Relaxed structures: Ta2VFeCo2

In Ta2VFeCo2, every Fe atom was replaced by Mn, Cu or Ru. Each began in the structure of Ta2VFeCo2, and the atoms and the lattice relaxed within its symmetry.

Ta2VFeCo2 (C2/m), relaxed in PBEsol (our DFT code):
{"group": "C2/m", "cell": {"a": 8.054, "b": 4.848, "c": 4.663, "beta": 122.73}, "sites": [["Co", "4e", 0.25, 0.25, 0], ["Fe", "2c", 0, 0, 0.5], ["Ta", "4i", 0.128, 0.5, 0.376], ["V", "2a", 0, 0, 0]]}

Ta2VFeCo2 (C2/m), relaxed in r2SCAN+rVV10 (our DFT code):
{"group": "C2/m", "cell": {"a": 8.043, "b": 4.863, "c": 4.667, "beta": 122.49}, "sites": [["Co", "4e", 0.25, 0.25, 0], ["Fe", "2c", 0, 0, 0.5], ["Ta", "4i", 0.1284, 0.5, 0.3764], ["V", "2a", 0, 0, 0]]}

Ta2VFeCo2 (C2/m), relaxed in HSEsol (our DFT code):
{"group": "C2/m", "cell": {"a": 7.849, "b": 4.859, "c": 4.6, "beta": 121.02}, "sites": [["Co", "4e", 0.25, 0.25, 0], ["Fe", "2c", 0, 0, 0.5], ["Ta", "4i", 0.1295, 0.5, 0.3797], ["V", "2a", 0, 0, 0]]}

Ta2VFeCo2 (C2/m), relaxed in WC (SIESTA):
{"group": "C2/m", "cell": {"a": 8.071, "b": 4.857, "c": 4.675, "beta": 122.79}, "sites": [["Co", "4e", 0.25, 0.25, 0], ["Fe", "2c", 0, 0, 0.5], ["Ta", "4i", 0.1278, 0.5, 0.3759], ["V", "2a", 0, 0, 0]]}

Ta2VMnCo2 (C2/m), spin-polarized, relaxed in PBEsol (our DFT code):
{"group": "C2/m", "cell": {"a": 8.132, "b": 4.873, "c": 4.662, "beta": 123.08}, "sites": [["Co", "4e", 0.25, 0.25, 0], ["Mn", "2c", 0, 0, 0.5], ["Ta", "4i", 0.1284, 0.5, 0.3779], ["V", "2a", 0, 0, 0]]}

Ta2VMnCo2 (C2/m), spin-polarized, relaxed in r2SCAN+rVV10 (our DFT code) (doubtful):
{"group": "C2/m", "cell": {"a": 8.238, "b": 4.922, "c": 4.749, "beta": 124.22}, "sites": [["Co", "4e", 0.25, 0.25, 0], ["Mn", "2c", 0, 0, 0.5], ["Ta", "4i", 0.1266, 0.5, 0.3748], ["V", "2a", 0, 0, 0]]}

Ta2VCo2Cu (C2/m), relaxed in PBEsol (our DFT code):
{"group": "C2/m", "cell": {"a": 8.098, "b": 4.851, "c": 4.831, "beta": 124.55}, "sites": [["Co", "4e", 0.25, 0.25, 0], ["Cu", "2c", 0, 0, 0.5], ["Ta", "4i", 0.1251, 0.5, 0.3697], ["V", "2a", 0, 0, 0]]}

Ta2VCo2Cu (C2/m), relaxed in r2SCAN+rVV10 (our DFT code):
{"group": "C2/m", "cell": {"a": 8.088, "b": 4.866, "c": 4.842, "beta": 124.44}, "sites": [["Co", "4e", 0.25, 0.25, 0], ["Cu", "2c", 0, 0, 0.5], ["Ta", "4i", 0.1245, 0.5, 0.3696], ["V", "2a", 0, 0, 0]]}

Ta2VCo2Cu (C2/m), relaxed in HSE06 (our DFT code):
{"group": "C2/m", "cell": {"a": 7.968, "b": 4.902, "c": 4.891, "beta": 124.17}, "sites": [["Co", "4e", 0.25, 0.25, 0], ["Cu", "2c", 0, 0, 0.5], ["Ta", "4i", 0.1206, 0.5, 0.3644], ["V", "2a", 0, 0, 0]]}

Ta2VCo2Cu (C2/m), relaxed in HSEsol (our DFT code):
{"group": "C2/m", "cell": {"a": 7.905, "b": 4.862, "c": 4.846, "beta": 124.11}, "sites": [["Co", "4e", 0.25, 0.25, 0], ["Cu", "2c", 0, 0, 0.5], ["Ta", "4i", 0.1213, 0.5, 0.3649], ["V", "2a", 0, 0, 0]]}

Ta2VCo2Ru (C2/m), relaxed in PBEsol (our DFT code):
{"group": "C2/m", "cell": {"a": 8.144, "b": 4.9, "c": 4.796, "beta": 122.33}, "sites": [["Co", "4e", 0.25, 0.25, 0], ["Ru", "2c", 0, 0, 0.5], ["Ta", "4i", 0.1249, 0.5, 0.3702], ["V", "2a", 0, 0, 0]]}

Ta2VCo2Ru (C2/m), relaxed in r2SCAN+rVV10 (our DFT code):
{"group": "C2/m", "cell": {"a": 8.139, "b": 4.915, "c": 4.801, "beta": 122.12}, "sites": [["Co", "4e", 0.25, 0.25, 0], ["Ru", "2c", 0, 0, 0.5], ["Ta", "4i", 0.1248, 0.5, 0.3699], ["V", "2a", 0, 0, 0]]}

Ta2VCo2Ru (C2/m), relaxed in HSE06 (our DFT code):
{"group": "C2/m", "cell": {"a": 7.997, "b": 4.938, "c": 4.796, "beta": 120.82}, "sites": [["Co", "4e", 0.25, 0.25, 0], ["Ru", "2c", 0, 0, 0.5], ["Ta", "4i", 0.1228, 0.5, 0.3688], ["V", "2a", 0, 0, 0]]}

Ta2VCo2Ru (C2/m), relaxed in HSEsol (our DFT code):
{"group": "C2/m", "cell": {"a": 7.952, "b": 4.901, "c": 4.757, "beta": 120.93}, "sites": [["Co", "4e", 0.25, 0.25, 0], ["Ru", "2c", 0, 0, 0.5], ["Ta", "4i", 0.1232, 0.5, 0.3694], ["V", "2a", 0, 0, 0]]}

Ta2VCo2Ru (C2/m), relaxed in WC (SIESTA):
{"group": "C2/m", "cell": {"a": 8.153, "b": 4.913, "c": 4.809, "beta": 122.3}, "sites": [["Co", "4e", 0.25, 0.25, 0], ["Ru", "2c", 0, 0, 0.5], ["Ta", "4i", 0.1247, 0.5, 0.3699], ["V", "2a", 0, 0, 0]]}
